Relaxed structures: Sr2Ga3

Films of Sr2Ga3 with (001) faces were cut to different thicknesses. Each has the bulk's composition, and bare surfaces. The in-plane lattice was held at the bulk's, and all atoms relaxed.

Sr2Ga3 (Cmcm), relaxed in r2SCAN+D3(BJ):
{"group": "Cmcm", "cell": {"a": 4.746, "b": 26.806, "c": 4.3}, "sites": [["Ga", "4c", 0, 0.3344, 0.25], ["Ga", "4c", 0, 0.3842, 0.75], ["Ga", "4c", 0, 0.4767, 0.75], ["Sr", "4c", 0, 0.069, 0.75], ["Sr", "4c", 0, 0.2015, 0.25]]}

The (001) surface of Sr2Ga3 (Cmcm), 4.3 Å film, relaxed in r2SCAN:
10
Lattice="4.7843 0 0 -2.3922 13.4914 0 0 0 15.1534" pbc="T T F"
Sr -0.001 5.433 6.432
Sr 2.391 11.615 6.485
Ga 2.391 0.692 6.595
Ga -0.001 8.747 6.656
Ga 2.391 3.109 6.819
Ga -0.001 10.382 8.335
Ga 2.391 4.744 8.497
Ga -0.001 12.799 8.558
Sr -0.001 1.876 8.668
Sr 2.391 8.059 8.721

The (001) surface of Sr2Ga3 (Cmcm), 4.3 Å film, relaxed in PBEsol:
10
Lattice="4.7036 0 0 -2.3518 13.3996 0 0 0 15.1534" pbc="T T F"
Sr -0.001 5.41 6.435
Sr 2.351 11.528 6.509
Ga 2.351 0.668 6.569
Ga -0.001 8.693 6.662
Ga 2.351 3.085 6.775
Ga -0.001 10.315 8.379
Ga 2.351 4.707 8.492
Sr -0.001 1.872 8.644
Ga -0.001 12.731 8.585
Sr 2.351 7.989 8.718

The (001) surface of Sr2Ga3 (Cmcm), 4.3 Å film, relaxed in r2SCAN+D3(BJ):
10
Lattice="4.7439 0 0 -2.372 13.4037 0 0 0 15.1534" pbc="T T F"
Sr -0.001 5.404 6.409
Sr 2.371 11.53 6.474
Ga 2.371 0.68 6.585
Ga -0.001 8.695 6.66
Ga 2.371 3.088 6.8
Ga -0.001 10.316 8.353
Ga 2.371 4.708 8.493
Ga -0.001 12.724 8.569
Sr -0.001 1.874 8.679
Sr 2.371 8 8.745

The (001) surface of Sr2Ga3 (Cmcm), 6.5 Å film, relaxed in r2SCAN:
15
Lattice="4.7843 0 0 -2.3922 13.4914 0 0 0 17.3069" pbc="T T F"
Sr -0.001 5.461 6.512
Ga 2.391 0.69 6.625
Sr 2.391 11.603 6.576
Ga -0.001 8.862 6.698
Ga 2.391 3.146 6.821
Sr -0.001 1.822 8.653
Ga 2.391 4.784 8.653
Sr 2.391 8.005 8.653
Ga -0.001 10.362 8.653
Ga -0.001 12.796 8.653
Ga 2.391 3.146 10.486
Ga -0.001 8.862 10.609
Ga 2.391 0.69 10.682
Sr 2.391 11.603 10.731
Sr -0.001 5.461 10.795

The (001) surface of Sr2Ga3 (Cmcm), 6.5 Å film, relaxed in PBEsol:
15
Lattice="4.7036 0 0 -2.3518 13.3996 0 0 0 17.3069" pbc="T T F"
Ga 2.351 0.65 6.532
Sr -0.001 5.435 6.534
Sr 2.351 11.526 6.567
Ga -0.001 8.808 6.689
Ga 2.35 3.114 6.796
Sr -0.001 1.797 8.653
Ga 2.35 4.738 8.653
Sr 2.35 7.952 8.653
Ga -0.001 10.32 8.653
Ga -0.001 12.758 8.653
Ga 2.35 3.114 10.511
Ga -0.001 8.808 10.618
Sr 2.35 11.526 10.74
Ga 2.35 0.65 10.775
Sr -0.001 5.435 10.773

The (001) surface of Sr2Ga3 (Cmcm), 6.5 Å film, relaxed in r2SCAN+D3(BJ):
15
Lattice="4.7439 0 0 -2.372 13.4037 0 0 0 17.3069" pbc="T T F"
Sr -0.001 5.431 6.497
Sr 2.371 11.53 6.545
Ga 2.371 0.665 6.561
Ga -0.001 8.819 6.695
Ga 2.371 3.114 6.782
Sr -0.001 1.81 8.653
Ga 2.371 4.715 8.653
Sr 2.371 7.946 8.653
Ga -0.001 10.317 8.653
Ga -0.001 12.755 8.653
Ga 2.371 3.114 10.524
Ga -0.001 8.819 10.611
Ga 2.371 0.665 10.746
Sr -0.001 5.431 10.81
Sr 2.371 11.53 10.762

The (001) surface of Sr2Ga3 (Cmcm), 8.6 Å film, relaxed in r2SCAN:
20
Lattice="4.7843 0 0 -2.3922 13.4914 0 0 0 19.4603" pbc="T T F"
Sr -0.002 5.361 6.427
Ga 2.391 0.631 6.525
Sr 2.391 11.61 6.464
Ga 2.391 3.067 6.617
Ga -0.002 8.8 6.699
Ga 2.391 4.498 8.626
Ga -0.002 10.376 8.582
Ga -0.002 12.869 8.623
Sr -0.002 1.842 8.735
Sr 2.391 7.99 8.74
Sr -0.002 5.502 10.72
Sr 2.391 11.65 10.726
Ga 2.391 0.622 10.838
Ga -0.002 8.993 10.834
Ga 2.391 3.116 10.878
Ga 2.391 4.691 12.761
Ga -0.002 10.424 12.844
Ga -0.002 12.861 12.935
Sr -0.002 1.881 12.996
Sr 2.391 8.13 13.034

The (001) surface of Sr2Ga3 (Cmcm), 8.6 Å film, relaxed in PBEsol:
20
Lattice="4.7036 0 0 -2.3518 13.3996 0 0 0 19.4603" pbc="T T F"
Ga 2.35 0.571 6.478
Sr -0.002 5.318 6.476
Sr 2.35 11.481 6.488
Ga 2.35 3.013 6.622
Ga -0.002 8.712 6.711
Ga 2.35 4.453 8.634
Ga -0.002 10.302 8.62
Ga -0.002 12.788 8.625
Sr -0.002 1.809 8.736
Sr 2.35 7.92 8.756
Sr -0.002 5.479 10.704
Sr 2.35 11.591 10.724
Ga 2.35 0.611 10.836
Ga 2.35 3.098 10.84
Ga -0.002 8.947 10.826
Ga 2.35 4.687 12.749
Ga -0.001 10.386 12.839
Sr -0.002 1.918 12.972
Sr 2.35 8.081 12.984
Ga -0.002 12.829 12.982

The (001) surface of Sr2Ga3 (Cmcm), 8.6 Å film, relaxed in r2SCAN+D3(BJ):
20
Lattice="4.7439 0 0 -2.372 13.4037 0 0 0 19.4603" pbc="T T F"
Sr -0.002 5.332 6.414
Sr 2.37 11.516 6.45
Ga 2.37 0.61 6.51
Ga 2.37 3.041 6.616
Ga -0.002 8.741 6.698
Ga 2.37 4.464 8.624
Ga -0.002 10.306 8.592
Ga -0.002 12.789 8.623
Sr -0.002 1.827 8.735
Sr 2.37 7.93 8.746
Sr -0.002 5.473 10.714
Sr 2.37 11.576 10.725
Ga 2.37 0.614 10.838
Ga -0.002 8.939 10.836
Ga 2.37 3.098 10.868
Ga 2.37 4.662 12.763
Ga -0.002 10.363 12.844
Sr -0.002 1.888 13.011
Sr 2.37 8.072 13.046
Ga -0.002 12.794 12.951

The (001) surface of Sr2Ga3 (Cmcm), 10.8 Å film, relaxed in r2SCAN:
25
Lattice="4.7843 0 0 -2.3922 13.4914 0 0 0 21.6137" pbc="T T F"
Ga 2.39 0.543 6.22
Sr 2.39 11.667 6.359
Sr -0.002 5.353 6.518
Ga -0.002 8.874 6.666
Ga 2.39 2.923 6.826
Ga 2.39 4.585 8.646
Ga -0.002 10.481 8.563
Ga -0.002 13 8.595
Sr -0.002 1.834 8.707
Sr 2.39 8.083 8.669
Ga 2.39 0.63 10.807
Ga 2.39 3.112 10.807
Sr -0.002 5.489 10.807
Ga -0.002 9.132 10.807
Sr 2.39 11.702 10.807
Sr -0.002 1.834 12.907
Sr 2.39 8.083 12.945
Ga 2.39 4.585 12.968
Ga -0.002 13 13.019
Ga -0.002 10.481 13.051
Ga 2.39 2.923 14.788
Ga -0.002 8.874 14.948
Sr -0.002 5.353 15.096
Sr 2.39 11.667 15.255
Ga 2.39 0.543 15.394

The (001) surface of Sr2Ga3 (Cmcm), 10.8 Å film, relaxed in PBEsol:
25
Lattice="4.7036 0 0 -2.3518 13.3996 0 0 0 21.6137" pbc="T T F"
Ga 2.35 0.513 6.202
Sr 2.35 11.557 6.408
Sr -0.002 5.33 6.566
Ga -0.002 8.797 6.684
Ga 2.35 2.898 6.838
Ga -0.002 10.421 8.589
Ga -0.002 12.927 8.592
Sr -0.002 1.827 8.736
Ga 2.35 4.565 8.665
Sr 2.35 8.025 8.698
Ga 2.35 0.624 10.807
Ga 2.35 3.108 10.807
Sr -0.002 5.468 10.807
Ga -0.002 9.074 10.807
Sr 2.35 11.637 10.807
Sr -0.002 1.827 12.878
Ga 2.35 4.565 12.949
Sr 2.35 8.025 12.916
Ga -0.002 10.421 13.025
Ga -0.002 12.927 13.021
Ga 2.35 2.898 14.776
Ga -0.002 8.797 14.93
Sr -0.002 5.33 15.048
Sr 2.35 11.557 15.206
Ga 2.35 0.513 15.412

The (001) surface of Sr2Ga3 (Cmcm), 10.8 Å film, relaxed in r2SCAN+D3(BJ):
25
Lattice="4.7439 0 0 -2.372 13.4037 0 0 0 21.6137" pbc="T T F"
Ga 2.37 0.541 6.233
Sr 2.37 11.578 6.358
Sr -0.002 5.326 6.507
Ga -0.002 8.813 6.661
Ga 2.37 2.917 6.827
Ga -0.002 10.404 8.569
Ga -0.002 12.909 8.602
Sr -0.002 1.827 8.717
Ga 2.37 4.562 8.652
Sr 2.37 8.023 8.676
Ga 2.37 0.626 10.807
Ga 2.37 3.1 10.807
Sr -0.002 5.465 10.807
Ga -0.002 9.069 10.807
Sr 2.37 11.622 10.807
Sr -0.002 1.827 12.897
Sr 2.37 8.023 12.937
Ga 2.37 4.562 12.961
Ga -0.002 10.404 13.045
Ga -0.002 12.909 13.012
Ga 2.37 2.917 14.787
Ga -0.002 8.813 14.952
Sr -0.002 5.326 15.107
Sr 2.37 11.578 15.256
Ga 2.37 0.541 15.381
